Relaxed structures: PtSe2

Hydrostatic pressure was applied to PtSe2. The atoms and the lattice relaxed at each pressure.

PtSe2 (R-3m), relaxed in HSE06+D3(BJ) (our DFT code):
{"group": "R-3m", "cell": {"a": 3.653, "c": 16.458}, "sites": [["Pt", "3a", 0, 0, 0], ["Se", "6c", 0, 0, 0.2537]]}

PtSe2 (R-3m), relaxed in optB88-vdW (CP2K):
{"group": "R-3m", "cell": {"a": 3.749, "c": 17.389}, "sites": [["Pt", "3a", 0, 0, 0], ["Se", "6c", 0, 0, 0.2561]]}

PtSe2 (R-3m), at 0.5 GPa, relaxed in r2SCAN+D3(BJ) (our DFT code):
{"group": "R-3m", "cell": {"a": 3.686, "c": 16.984}, "sites": [["Pt", "3a", 0, 0, 0], ["Se", "6c", 0, 0, 0.2555]]}

PtSe2 (R-3m), at 0.5 GPa, relaxed in rVV10 (our DFT code):
{"group": "R-3m", "cell": {"a": 3.767, "c": 16.959}, "sites": [["Pt", "3a", 0, 0, 0], ["Se", "6c", 0, 0, 0.2537]]}

PtSe2 (R-3m), at 0.5 GPa, relaxed in HSE06+D3(BJ) (our DFT code):
{"group": "R-3m", "cell": {"a": 3.647, "c": 16.349}, "sites": [["Pt", "3a", 0, 0, 0], ["Se", "6c", 0, 0, 0.2531]]}

PtSe2 (R-3m), at 0.5 GPa, relaxed in optB88-vdW (CP2K):
{"group": "R-3m", "cell": {"a": 3.742, "c": 17.17}, "sites": [["Pt", "3a", 0, 0, 0], ["Se", "6c", 0, 0, 0.2551]]}

PtSe2 (R-3m), at 1 GPa, relaxed in r2SCAN+D3(BJ) (our DFT code):
{"group": "R-3m", "cell": {"a": 3.681, "c": 16.831}, "sites": [["Pt", "3a", 0, 0, 0], ["Se", "6c", 0, 0, 0.2548]]}

PtSe2 (R-3m), at 1 GPa, relaxed in rVV10 (our DFT code):
{"group": "R-3m", "cell": {"a": 3.76, "c": 16.812}, "sites": [["Pt", "3a", 0, 0, 0], ["Se", "6c", 0, 0, 0.253]]}

PtSe2 (R-3m), at 1 GPa, relaxed in HSE06+D3(BJ) (our DFT code):
{"group": "R-3m", "cell": {"a": 3.642, "c": 16.249}, "sites": [["Pt", "3a", 0, 0, 0], ["Se", "6c", 0, 0, 0.2525]]}

PtSe2 (R-3m), at 1 GPa, relaxed in optB88-vdW (CP2K):
{"group": "R-3m", "cell": {"a": 3.736, "c": 16.991}, "sites": [["Pt", "3a", 0, 0, 0], ["Se", "6c", 0, 0, 0.2542]]}

PtSe2 (R-3m), at 2 GPa, relaxed in r2SCAN+D3(BJ) (our DFT code):
{"group": "R-3m", "cell": {"a": 3.67, "c": 16.581}, "sites": [["Pt", "3a", 0, 0, 0], ["Se", "6c", 0, 0, 0.2535]]}

PtSe2 (R-3m), at 2 GPa, relaxed in rVV10 (our DFT code):
{"group": "R-3m", "cell": {"a": 3.748, "c": 16.569}, "sites": [["Pt", "3a", 0, 0, 0], ["Se", "6c", 0, 0, 0.2517]]}

PtSe2 (R-3m), at 2 GPa, relaxed in HSE06+D3(BJ) (our DFT code):
{"group": "R-3m", "cell": {"a": 3.632, "c": 16.071}, "sites": [["Pt", "3a", 0, 0, 0], ["Se", "6c", 0, 0, 0.2515]]}

PtSe2 (R-3m), at 2 GPa, relaxed in optB88-vdW (CP2K):
{"group": "R-3m", "cell": {"a": 3.725, "c": 16.703}, "sites": [["Pt", "3a", 0, 0, 0], ["Se", "6c", 0, 0, 0.2527]]}
